VRh2 (Pnma)

The starting structure is a calculated one from the Alexandria database (agm003295340).

We optimised the atoms and lattice with plane-wave r2SCAN in our DFT code, keeping the symmetry. We then ran the hybrid HSE06 (our DFT code) on the result. For comparison we relaxed it with PBEsol (our DFT code) and the machine-learned potential PET-OMat-S.

Computing times, on virtual CPUs of a shared AMD EPYC server
Method | k-points | One run
r2SCAN (our DFT code) | 6×8×4 | 92 s on 1 CPU
r2SCAN (VASP) | 6×8×4 | not given
PBEsol (our DFT code) | 6×8×4 | 56 s on 1 CPU
r2SCAN+SOC (our DFT code) | 6×8×4 | 64 s on 4 CPUs
v2-sregTM (VASP) | 6×8×4 | not given
HSE06 (our DFT code) | 6×8×4 | 72 s on 8 CPUs
PET-OMat-S | n/a | under 1 s on 1 CPU
One run is the wall time to compute the 12-atom cell from scratch, at fixed geometry with those k-points, plus any analysis of its bands, orbitals and charges, which differs between methods.

HSE06 tends to make a metal's bands too wide and its moments too large, so a GGA is often nearer to measurement. The density of states is a broadened average over interpolated bands, and can be 20% or more from the value at the Fermi level itself.

data_VRh2
_symmetry_space_group_name_H-M 'Pnma'
_symmetry_Int_Tables_number 62
_cell_length_a 5.177
_cell_length_b 4.105
_cell_length_c 7.682
_cell_angle_alpha 90
_cell_angle_beta 90
_cell_angle_gamma 90
loop_
_atom_site_label
_atom_site_fract_x
_atom_site_fract_y
_atom_site_fract_z
V1 0.1861 0.25 0.8895
Rh1 0.0438 0.25 0.2056
Rh2 0.1605 0.25 0.5639

Formation energy (eV/atom): r2SCAN gives −0.422, PBEsol gives −0.374, PET-OMat-S gives −0.380
Volume per atom (Å³): r2SCAN gives 13.61, PBEsol gives 13.39, PET-OMat-S gives 13.89
Bulk modulus (GPa): PBEsol gives 265, PET-OMat-S gives 228
Density of states within 0.4 eV of E_F (states/eV per atom): r2SCAN gives 0.87, HSE06 gives 0.62, PBEsol gives 0.96
Shear modulus (GPa): PBEsol gives 78, PET-OMat-S gives 69
Debye temperature from elasticity (K): PBEsol gives 382, PET-OMat-S gives 363
Highest phonon at Γ (cm⁻¹): PBEsol gives 261, PET-OMat-S gives 249

It has no band gap in r2SCAN, and the states at the Fermi level are mainly Rh d and V d. It has none in HSE06 either.

At 0 K, PBEsol finds no imaginary vibration at the zone centre.